Relaxed structures: LuAgV4O12

One point defect at a time was put into LuAgV4O12: O vacancy (site 6 of 6); V interstitial. The perfect cell has 36 atoms. Its lattice was held, and the atoms relaxed.

A neutral O vacancy (site 6 of 6) in LuAgV4O12 (P-1), 36-atom cell, spin-polarized, relaxed in PBEsol:
35
Lattice="-3.0769 0.2889 -6.7892 4.2123 7.2348 0.2312 6.903 -6.6958 -0.0257" pbc="T T T"
Lu 2.497 0.541 -6.681
O 4.019 -0.998 -6.286
O 2.635 5.964 -6.137
V -0.117 -1.884 -5.909
V 5.485 -1.605 -5.821
O -0.968 3.167 -5.826
O 4.26 3.393 -5.762
O 0.931 -0.599 -5.56
O 6.529 -0.339 -5.483
O 4.288 -5.511 -4.911
O 2.738 1.489 -4.699
V 5.097 -4.184 -4.282
O 5.077 -2.213 -4.101
V 3.795 2.694 -4.089
O 3.798 4.729 -3.945
O 5.162 1.992 -3.592
Ag 1.181 0.317 -3.36
Ag 6.769 0.555 -3.227
O 2.785 -1.277 -2.922
O 8.336 -0.956 -2.944
O 4.406 -3.92 -2.544
V 4.193 -1.913 -2.467
O 2.868 3.106 -2.527
V 2.829 5.122 -2.397
O 5.178 -0.696 -1.826
O 3.81 6.412 -1.825
O 1.442 1.281 -1.119
O 7.089 1.436 -0.981
O 3.746 -2.609 -0.754
V 2.619 2.46 -0.781
O 2.421 4.421 -0.699
V 8.175 2.684 -0.624
O 4.062 1.723 -0.475
O 5.39 -5.194 -0.336
Lu 0.017 -0.021 -0.05

A neutral V interstitial in LuAgV4O12 (P-1), 36-atom cell, spin-polarized, relaxed in PBEsol:
37
Lattice="-3.0769 0.2889 -6.7892 4.2123 7.2348 0.2312 6.903 -6.6958 -0.0257" pbc="T T T"
O 2.498 -4.532 -6.75
O 3.986 -0.958 -6.239
O -1.551 -0.849 -6.194
O 5.535 -3.548 -5.997
V -0.182 -1.745 -5.927
V 5.477 -1.547 -5.817
O 1.077 -0.681 -5.59
O 6.519 -0.225 -5.597
O 4.768 3.636 -5.516
V 2.339 -4.109 -4.884
O 2.874 1.616 -4.83
O 3.914 -5.132 -4.693
V 5.333 -4.134 -4.199
O 5.393 -2.18 -4.082
V 3.772 2.813 -4.079
O -0.257 1.66 -3.997
O 3.461 4.779 -4.039
O 2.818 -2.669 -3.917
O 5.412 2.173 -3.597
Ag 1.381 0.227 -3.38
Ag 6.488 0.256 -3.138
O 8.249 -0.882 -2.697
V 3.997 -2.133 -2.606
O 2.948 3.138 -2.46
O 4.773 -3.825 -2.388
V 2.777 5.153 -2.326
O 4.768 -0.721 -1.872
O 3.825 6.378 -1.748
O 1.539 1.187 -1.271
O 3.156 -2.661 -0.908
O 7.149 1.543 -0.839
V 2.589 2.445 -0.763
O 2.457 4.411 -0.64
V 8.166 2.833 -0.548
O 4.036 1.804 -0.29
Lu 6.891 -6.535 -0.109
Lu 5.535 0.238 -0.051
